Relaxed structures: Sn3Zn2Te5

Hydrostatic pressure was applied to Sn3Zn2Te5. The atoms and the lattice relaxed at each pressure.

Sn3Zn2Te5 (R-3m), at 2 GPa, relaxed in r2SCAN (VASP):
{"group": "R-3m", "cell": {"a": 4.252, "c": 52.603}, "sites": [["Sn", "3a", 0, 0, 0], ["Sn", "6c", 0, 0, 0.4056], ["Te", "3b", 0, 0, 0.5], ["Te", "6c", 0, 0, 0.108], ["Te", "6c", 0, 0, 0.2972], ["Zn", "6c", 0, 0, 0.196]]}

Sn3Zn2Te5 (R-3m), at 2 GPa, relaxed in PBEsol (VASP):
{"group": "R-3m", "cell": {"a": 4.2, "c": 52.012}, "sites": [["Sn", "3a", 0, 0, 0], ["Sn", "6c", 0, 0, 0.4059], ["Te", "3b", 0, 0, 0.5], ["Te", "6c", 0, 0, 0.1085], ["Te", "6c", 0, 0, 0.2971], ["Zn", "6c", 0, 0, 0.1959]]}

Sn3Zn2Te5 (R-3m), at 4 GPa, relaxed in r2SCAN (VASP):
{"group": "R-3m", "cell": {"a": 4.203, "c": 52.105}, "sites": [["Sn", "3a", 0, 0, 0], ["Sn", "6c", 0, 0, 0.4056], ["Te", "3b", 0, 0, 0.5], ["Te", "6c", 0, 0, 0.108], ["Te", "6c", 0, 0, 0.2972], ["Zn", "6c", 0, 0, 0.196]]}

Sn3Zn2Te5 (R-3m), at 4 GPa, relaxed in PBEsol (VASP):
{"group": "R-3m", "cell": {"a": 4.153, "c": 51.597}, "sites": [["Sn", "3a", 0, 0, 0], ["Sn", "6c", 0, 0, 0.4059], ["Te", "3b", 0, 0, 0.5], ["Te", "6c", 0, 0, 0.1086], ["Te", "6c", 0, 0, 0.297], ["Zn", "6c", 0, 0, 0.1958]]}

Sn3Zn2Te5 (R-3m), at 6 GPa, relaxed in r2SCAN (VASP):
{"group": "R-3m", "cell": {"a": 4.162, "c": 51.68}, "sites": [["Sn", "3a", 0, 0, 0], ["Sn", "6c", 0, 0, 0.4057], ["Te", "3b", 0, 0, 0.5], ["Te", "6c", 0, 0, 0.1081], ["Te", "6c", 0, 0, 0.2972], ["Zn", "6c", 0, 0, 0.196]]}

Sn3Zn2Te5 (R-3m), at 6 GPa, relaxed in PBEsol (VASP):
{"group": "R-3m", "cell": {"a": 4.111, "c": 51.248}, "sites": [["Sn", "3a", 0, 0, 0], ["Sn", "6c", 0, 0, 0.406], ["Te", "3b", 0, 0, 0.5], ["Te", "6c", 0, 0, 0.1087], ["Te", "6c", 0, 0, 0.297], ["Zn", "6c", 0, 0, 0.1958]]}
